Relaxed structures: GaAl3P2As2

Biaxial strain was applied to GaAl3P2As2 in the (001) plane. Positive strain is tensile. Indices refer to the conventional cell of the ordered crystal (Pm). The atoms and the rest of the lattice relaxed, so that the only stress is the imposed one.

GaAl3P2As2 (Pm), relaxed in PBE (VASP):
{"group": "Pm", "cell": {"a": 5.609, "b": 3.975, "c": 7.955, "beta": 90.03}, "sites": [["Al", "1a", 0.0084, 0, 0.5072], ["Al", "1b", 0.4913, 0.5, 0.7567], ["Al", "1b", 0.509, 0.5, 0.2428], ["As", "1a", 0.2505, 0, 0.2469], ["As", "1b", 0.7494, 0.5, 0.5039], ["Ga", "1a", 0.9917, 0, 0.9932], ["P", "1a", 0.251, 0, 0.7536], ["P", "1b", 0.7487, 0.5, 0.9957]]}

GaAl3P2As2 (Pm), -1% biaxial strain in the (001) plane, relaxed in PBE (VASP):
{"group": "Pm", "cell": {"a": 5.552, "b": 3.936, "c": 8.002, "beta": 90.03}, "sites": [["Al", "1a", 0.0097, 0, 0.5071], ["Al", "1b", 0.4925, 0.5, 0.7568], ["Al", "1b", 0.5103, 0.5, 0.2428], ["As", "1a", 0.2492, 0, 0.2468], ["As", "1b", 0.7479, 0.5, 0.5038], ["Ga", "1a", 0.9927, 0, 0.9932], ["P", "1a", 0.25, 0, 0.7537], ["P", "1b", 0.7478, 0.5, 0.9958]]}

GaAl3P2As2 (Pm), +1% biaxial strain in the (001) plane, relaxed in PBE (VASP):
{"group": "Pm", "cell": {"a": 5.665, "b": 4.015, "c": 7.912, "beta": 90.03}, "sites": [["Al", "1a", 0.0072, 0, 0.5072], ["Al", "1b", 0.4904, 0.5, 0.7567], ["Al", "1b", 0.5079, 0.5, 0.2428], ["As", "1a", 0.2518, 0, 0.247], ["As", "1b", 0.7507, 0.5, 0.5039], ["Ga", "1a", 0.9909, 0, 0.9933], ["P", "1a", 0.2518, 0, 0.7535], ["P", "1b", 0.7494, 0.5, 0.9957]]}

GaAl3P2As2 (Pm), +2% biaxial strain in the (001) plane, relaxed in PBE (VASP):
{"group": "Pm", "cell": {"a": 5.721, "b": 4.055, "c": 7.873, "beta": 90.03}, "sites": [["Al", "1a", 0.0062, 0, 0.5072], ["Al", "1b", 0.4896, 0.5, 0.7566], ["Al", "1b", 0.507, 0.5, 0.2428], ["As", "1a", 0.2528, 0, 0.2471], ["As", "1b", 0.7518, 0.5, 0.5039], ["Ga", "1a", 0.9903, 0, 0.9933], ["P", "1a", 0.2525, 0, 0.7534], ["P", "1b", 0.7499, 0.5, 0.9956]]}

GaAl3P2As2 (Pm), +2% biaxial strain in the (001) plane, other dimensions held, relaxed in PBE (VASP):
{"group": "Pm", "cell": {"a": 5.721, "b": 4.055, "c": 7.955, "beta": 90.03}, "sites": [["Al", "1a", 0.0069, 0, 0.5072], ["Al", "1b", 0.4903, 0.5, 0.7566], ["Al", "1b", 0.5076, 0.5, 0.2428], ["As", "1a", 0.2522, 0, 0.2472], ["As", "1b", 0.7511, 0.5, 0.5039], ["Ga", "1a", 0.991, 0, 0.9933], ["P", "1a", 0.2519, 0, 0.7533], ["P", "1b", 0.7491, 0.5, 0.9957]]}
